Relaxed structures: CaTiO3

A uniaxial stress strained CaTiO3 along [100]. Positive strain is tensile. The atoms and the rest of the lattice relaxed, so that the only stress is the imposed one.

CaTiO3 (I4/mcm), +0.8% uniaxial strain along [100], relaxed in HSE06 (VASP):
{"group": "Ibam", "cell": {"a": 5.352, "b": 5.405, "c": 7.739}, "sites": [["Ca", "4b", 0, 0.5, 0.25], ["O", "4a", 0, 0, 0.25], ["O", "8j", 0.1949, 0.3047, 0], ["Ti", "4c", 0, 0, 0]]}

CaTiO3 (I4/mcm), +0.8% uniaxial strain along [100], relaxed in PBEsol (VASP):
{"group": "Ibam", "cell": {"a": 5.334, "b": 5.388, "c": 7.749}, "sites": [["Ca", "4b", 0, 0.5, 0.25], ["O", "4a", 0, 0, 0.25], ["O", "8j", 0.1902, 0.3093, 0], ["Ti", "4c", 0, 0, 0]]}

CaTiO3 (I4/mcm), +0.8% uniaxial strain along [100], relaxed in r2SCAN (VASP):
{"group": "Ibam", "cell": {"a": 5.362, "b": 5.415, "c": 7.779}, "sites": [["Ca", "4b", 0, 0.5, 0.25], ["O", "4a", 0, 0, 0.25], ["O", "8j", 0.1925, 0.307, 0], ["Ti", "4c", 0, 0, 0]]}

CaTiO3 (I4/mcm), +1.6% uniaxial strain along [100], relaxed in HSE06 (VASP):
{"group": "Ibam", "cell": {"a": 5.343, "b": 5.448, "c": 7.725}, "sites": [["Ca", "4b", 0, 0.5, 0.25], ["O", "4a", 0, 0, 0.25], ["O", "8j", 0.1954, 0.3038, 0.5], ["Ti", "4c", 0, 0, 0]]}

CaTiO3 (I4/mcm), +1.6% uniaxial strain along [100], relaxed in PBEsol (VASP):
{"group": "Ibam", "cell": {"a": 5.324, "b": 5.431, "c": 7.736}, "sites": [["Ca", "4b", 0, 0.5, 0.25], ["O", "4a", 0, 0, 0.25], ["O", "8j", 0.1906, 0.3083, 0.5], ["Ti", "4c", 0, 0, 0]]}

CaTiO3 (I4/mcm), +1.6% uniaxial strain along [100], relaxed in r2SCAN (VASP):
{"group": "Ibam", "cell": {"a": 5.353, "b": 5.458, "c": 7.765}, "sites": [["Ca", "4b", 0, 0.5, 0.25], ["O", "4a", 0, 0, 0.25], ["O", "8j", 0.193, 0.3061, 0.5], ["Ti", "4c", 0, 0, 0]]}

CaTiO3 (I4/mcm), +2.4% uniaxial strain along [100], relaxed in HSE06 (VASP):
{"group": "Ibam", "cell": {"a": 5.334, "b": 5.491, "c": 7.71}, "sites": [["Ca", "4b", 0, 0.5, 0.25], ["O", "4a", 0, 0, 0.25], ["O", "8j", 0.196, 0.303, 0.5], ["Ti", "4c", 0, 0, 0]]}

CaTiO3 (I4/mcm), +2.4% uniaxial strain along [100], relaxed in PBEsol (VASP):
{"group": "Ibam", "cell": {"a": 5.314, "b": 5.473, "c": 7.722}, "sites": [["Ca", "4b", 0, 0.5, 0.25], ["O", "4a", 0, 0, 0.25], ["O", "8j", 0.1911, 0.3075, 0.5], ["Ti", "4c", 0, 0, 0]]}

CaTiO3 (I4/mcm), +2.4% uniaxial strain along [100], relaxed in r2SCAN (VASP):
{"group": "Ibam", "cell": {"a": 5.343, "b": 5.501, "c": 7.751}, "sites": [["Ca", "4b", 0, 0.5, 0.25], ["O", "4a", 0, 0, 0.25], ["O", "8j", 0.1935, 0.3052, 0.5], ["Ti", "4c", 0, 0, 0]]}

CaTiO3 (I4/mcm), +2.4% uniaxial strain along [100], other dimensions held, relaxed in HSE06 (VASP):
{"group": "Ibam", "cell": {"a": 5.362, "b": 5.491, "c": 7.754}, "sites": [["Ca", "4b", 0, 0.5, 0.25], ["O", "4a", 0, 0, 0.25], ["O", "8j", 0.1967, 0.3026, 0.5], ["Ti", "4c", 0, 0, 0]]}

CaTiO3 (I4/mcm), +2.4% uniaxial strain along [100], other dimensions held, relaxed in PBEsol (VASP):
{"group": "Ibam", "cell": {"a": 5.345, "b": 5.473, "c": 7.763}, "sites": [["Ca", "4b", 0, 0.5, 0.25], ["O", "4a", 0, 0, 0.25], ["O", "8j", 0.1918, 0.3071, 0.5], ["Ti", "4c", 0, 0, 0]]}

CaTiO3 (I4/mcm), +2.4% uniaxial strain along [100], other dimensions held, relaxed in r2SCAN (VASP):
{"group": "Ibam", "cell": {"a": 5.372, "b": 5.501, "c": 7.794}, "sites": [["Ca", "4b", 0, 0.5, 0.25], ["O", "4a", 0, 0, 0.25], ["O", "8j", 0.1942, 0.3048, 0.5], ["Ti", "4c", 0, 0, 0]]}
